Relaxed structures: La5CSe4

In La5CSe4, one Se atom in 12 was replaced by P, S or Te. All runs used one cell of 30 atoms, in which the atoms and the lattice relaxed.

P substituting for Se in La5CSe4 (I4), 1 in 12, relaxed in r2SCAN:
30
Lattice="-0.0181 9.4581 0.0015 9.4921 -0.0181 -0.0015 4.7384 4.7186 -9.0815" pbc="T T T"
La 4.806 4.73 -9.026
P 7.593 5.611 -8.921
La 10.269 6.827 -8.914
Se 13.314 7.566 -8.923
La 6.913 8.513 -8.915
La 11.97 10.28 -8.918
Se 5.58 11.274 -8.923
La 8.534 12.136 -8.91
Se 11.348 13.283 -8.919
C 9.516 9.413 -8.701
La 9.469 9.444 -6.081
La 7.329 5.585 -5.97
La 11.685 3.84 -5.89
Se 10.373 6.574 -5.881
La 3.879 7.26 -5.893
Se 6.595 8.579 -5.888
Se 12.355 10.304 -5.885
La 5.593 11.636 -5.9
Se 8.599 12.309 -5.884
C 4.706 4.709 -5.722
La 4.743 4.722 -3.045
Se 5.648 1.856 -2.884
Se 1.866 3.863 -2.875
Se 7.625 5.585 -2.885
Se 3.867 7.59 -2.876
La 8.65 2.505 -2.849
La 10.35 6.919 -2.844
La 6.947 8.586 -2.848
La 2.582 10.326 -2.765
C 9.437 9.427 -2.696

P substituting for Se in La5CSe4 (I4), 1 in 12, relaxed in PBEsol:
30
Lattice="-0.0163 9.3243 0.0017 9.356 -0.0163 -0.0014 4.6712 4.6523 -8.9492" pbc="T T T"
La 4.728 4.663 -8.906
P 7.491 5.524 -8.793
La 10.14 6.727 -8.786
Se 13.136 7.466 -8.795
La 6.804 8.394 -8.786
La 11.83 10.151 -8.788
Se 5.498 11.115 -8.794
La 8.422 11.947 -8.783
Se 11.183 13.107 -8.791
C 9.368 9.297 -8.577
La 9.338 9.312 -5.968
La 7.23 5.515 -5.874
La 11.502 3.777 -5.805
Se 10.214 6.474 -5.801
La 3.81 7.175 -5.806
Se 6.495 8.465 -5.806
Se 12.187 10.152 -5.801
La 5.525 11.455 -5.81
Se 8.484 12.144 -5.802
C 4.646 4.643 -5.624
La 4.676 4.656 -2.981
Se 5.554 1.822 -2.84
La 8.507 2.495 -2.812
Se 1.832 3.814 -2.834
Se 7.524 5.498 -2.845
La 10.214 6.798 -2.809
Se 3.82 7.49 -2.835
La 6.826 8.452 -2.81
La 2.553 10.189 -2.741
C 9.313 9.296 -2.648

P substituting for Se in La5CSe4 (I4), 1 in 12, relaxed in HSE06:
30
Lattice="-0.0188 9.425 0.0007 9.4615 -0.0188 0.0005 4.7209 4.7024 -9.0301" pbc="T T T"
La 4.794 4.714 -8.935
P 7.567 5.594 -8.869
La 10.228 6.802 -8.861
Se 13.262 7.542 -8.871
La 6.883 8.474 -8.862
La 11.915 10.244 -8.865
Se 5.553 11.228 -8.872
La 8.49 12.104 -8.859
Se 11.307 13.235 -8.868
C 9.488 9.37 -8.669
La 9.434 9.411 -6.023
La 11.653 3.829 -5.857
La 7.304 5.563 -5.94
La 3.873 7.228 -5.864
Se 6.572 8.548 -5.851
Se 12.313 10.269 -5.851
La 5.574 11.6 -5.871
Se 10.343 6.553 -5.843
Se 8.57 12.267 -5.847
C 4.688 4.692 -5.719
La 4.724 4.705 -3.005
Se 5.636 1.852 -2.87
Se 1.859 3.849 -2.862
Se 7.6 5.569 -2.867
Se 3.855 7.565 -2.864
La 8.631 2.489 -2.827
La 10.317 6.902 -2.821
La 6.932 8.561 -2.83
C 9.401 9.393 -2.726
La 2.571 10.288 -2.745

S substituting for Se in La5CSe4 (I4), 1 in 12, relaxed in r2SCAN:
30
Lattice="-0.0142 9.4545 0.0004 9.4672 -0.0142 -0.0022 4.7286 4.7198 -9.0528" pbc="T T T"
La 4.789 4.729 -8.99
S 7.583 5.612 -8.897
La 10.256 6.867 -8.887
Se 13.28 7.564 -8.895
La 6.898 8.536 -8.885
La 11.969 10.291 -8.889
Se 5.584 11.279 -8.894
La 8.555 12.04 -8.883
Se 11.326 13.296 -8.894
C 9.46 9.436 -8.733
La 9.448 9.443 -6.04
La 11.662 3.844 -5.87
La 7.285 5.586 -5.935
Se 10.332 6.57 -5.873
La 3.862 7.262 -5.871
Se 6.579 8.574 -5.873
Se 12.324 10.305 -5.857
La 5.589 11.63 -5.873
Se 8.584 12.316 -5.874
C 4.726 4.718 -5.747
La 4.729 4.723 -2.992
Se 5.615 1.85 -2.862
Se 1.856 3.856 -2.859
Se 7.605 5.586 -2.883
Se 3.862 7.599 -2.857
La 8.611 2.52 -2.843
La 10.333 6.905 -2.843
La 6.933 8.582 -2.844
La 2.552 10.323 -2.78
C 9.453 9.439 -2.676

S substituting for Se in La5CSe4 (I4), 1 in 12, relaxed in PBEsol:
30
Lattice="-0.0145 9.3186 0.0007 9.3333 -0.0145 -0.0026 4.6618 4.6514 -8.9242" pbc="T T T"
La 4.72 4.659 -8.867
S 7.48 5.523 -8.773
La 10.12 6.751 -8.762
Se 13.099 7.459 -8.77
La 6.787 8.402 -8.761
La 11.818 10.153 -8.765
Se 5.498 11.109 -8.769
La 8.425 11.886 -8.758
Se 11.163 13.113 -8.77
C 9.322 9.302 -8.598
La 7.196 5.516 -5.852
La 9.315 9.307 -5.946
La 11.479 3.777 -5.789
Se 10.178 6.468 -5.792
La 3.794 7.174 -5.788
Se 6.479 8.458 -5.792
Se 12.156 10.148 -5.775
La 5.52 11.446 -5.79
Se 8.47 12.145 -5.792
C 4.66 4.65 -5.645
La 4.663 4.655 -2.95
Se 5.528 1.817 -2.824
La 8.476 2.501 -2.806
Se 1.824 3.809 -2.82
Se 7.505 5.496 -2.846
La 10.198 6.788 -2.806
Se 3.816 7.495 -2.819
La 6.816 8.446 -2.806
La 2.531 10.185 -2.742
C 9.321 9.302 -2.625

S substituting for Se in La5CSe4 (I4), 1 in 12, relaxed in HSE06:
30
Lattice="-0.0176 9.421 0.0007 9.4381 -0.0176 -0.0008 4.711 4.701 -8.9927" pbc="T T T"
La 4.778 4.71 -8.876
S 7.557 5.589 -8.834
La 10.207 6.845 -8.829
Se 13.224 7.529 -8.832
La 6.867 8.499 -8.826
La 11.915 10.245 -8.831
Se 5.557 11.232 -8.832
La 8.519 11.981 -8.827
Se 11.285 13.242 -8.832
C 9.431 9.403 -8.732
La 9.411 9.405 -5.964
La 7.259 5.566 -5.898
La 11.637 3.831 -5.83
C 4.707 4.698 -5.779
Se 10.306 6.544 -5.83
La 3.856 7.226 -5.833
Se 6.553 8.542 -5.829
Se 12.282 10.267 -5.814
La 5.566 11.597 -5.835
Se 8.553 12.271 -5.831
La 4.708 4.704 -2.899
Se 7.581 5.566 -2.862
Se 5.604 1.841 -2.843
La 8.591 2.502 -2.821
Se 1.845 3.84 -2.841
La 10.3 6.882 -2.821
Se 3.847 7.575 -2.839
La 6.918 8.551 -2.824
La 2.538 10.287 -2.755
C 9.415 9.401 -2.706

Te substituting for Se in La5CSe4 (I4), 1 in 12, relaxed in r2SCAN:
30
Lattice="0.0202 9.529 -0.0003 9.518 0.0202 0.0084 4.7611 4.7749 -9.1233" pbc="T T T"
Te 7.678 5.618 -8.951
Se 13.461 7.705 -8.957
Se 5.655 11.446 -8.962
La 8.702 12.022 -8.951
Se 11.375 13.426 -8.955
La 10.492 7.037 -8.946
La 6.981 8.729 -8.946
La 12.126 10.439 -8.94
C 9.541 9.545 -8.773
La 9.538 9.543 -6.03
La 11.719 3.924 -5.899
Se 10.418 6.66 -5.918
La 3.906 7.327 -5.905
Se 6.643 8.668 -5.919
Se 12.433 10.439 -5.947
La 5.645 11.763 -5.905
Se 8.654 12.435 -5.917
La 7.313 5.651 -5.802
C 4.752 4.773 -5.677
La 4.762 4.769 -3.023
La 2.54 10.396 -2.965
Se 5.631 1.885 -2.88
La 8.639 2.582 -2.873
Se 1.871 3.888 -2.882
La 10.385 6.991 -2.87
Se 3.876 7.655 -2.885
La 6.948 8.67 -2.873
Se 7.652 5.662 -2.834
C 9.524 9.549 -2.749
La 9.446 9.538 -0.056

Te substituting for Se in La5CSe4 (I4), 1 in 12, relaxed in PBEsol:
30
Lattice="0.0205 9.3929 -0.0008 9.3788 0.0205 0.0083 4.6917 4.7075 -8.9907" pbc="T T T"
Te 7.575 5.532 -8.824
La 10.353 6.923 -8.819
Se 13.278 7.605 -8.829
La 6.864 8.596 -8.818
La 11.966 10.303 -8.812
Se 5.565 11.281 -8.835
La 8.563 11.86 -8.826
Se 11.198 13.246 -8.827
C 9.404 9.403 -8.629
La 9.4 9.407 -5.947
Se 12.258 10.282 -5.864
La 11.531 3.857 -5.817
Se 10.254 6.559 -5.835
La 3.839 7.239 -5.823
Se 6.541 8.554 -5.836
La 5.574 11.578 -5.823
Se 8.538 12.266 -5.837
La 7.22 5.582 -5.721
C 4.685 4.707 -5.592
La 4.691 4.701 -2.972
La 2.521 10.26 -2.924
Se 5.538 1.851 -2.839
La 8.502 2.564 -2.833
Se 1.838 3.84 -2.842
Se 7.546 5.574 -2.793
La 10.246 6.874 -2.829
Se 3.827 7.554 -2.844
La 6.831 8.536 -2.832
C 9.383 9.415 -2.694
La 9.308 9.404 -0.04

Te substituting for Se in La5CSe4 (I4), 1 in 12, relaxed in HSE06:
30
Lattice="0.0217 9.4993 0.0015 9.4851 0.0217 0.0067 4.747 4.7591 -9.0676" pbc="T T T"
C 9.508 9.515 -9.059
Te 7.657 5.6 -8.885
La 10.459 7.023 -8.914
Se 13.419 7.684 -8.888
La 6.979 8.702 -8.909
La 12.081 10.405 -8.909
Se 5.648 11.408 -8.894
La 8.682 11.978 -8.901
Se 11.338 13.383 -8.884
La 11.691 3.917 -5.853
Se 10.382 6.642 -5.886
La 3.893 7.293 -5.856
Se 6.618 8.635 -5.884
Se 12.386 10.412 -5.913
La 5.619 11.738 -5.858
Se 8.62 12.398 -5.877
La 7.271 5.628 -5.76
La 9.499 9.515 -5.701
C 4.737 4.759 -5.649
Se 5.61 1.874 -2.858
La 8.611 2.569 -2.859
Se 1.865 3.877 -2.855
La 4.753 4.753 -2.855
La 10.349 6.975 -2.858
Se 3.865 7.634 -2.852
La 6.932 8.647 -2.856
C 9.49 9.519 -2.864
La 2.539 10.364 -2.946
Se 7.635 5.643 -2.815
La 9.415 9.509 -0.066
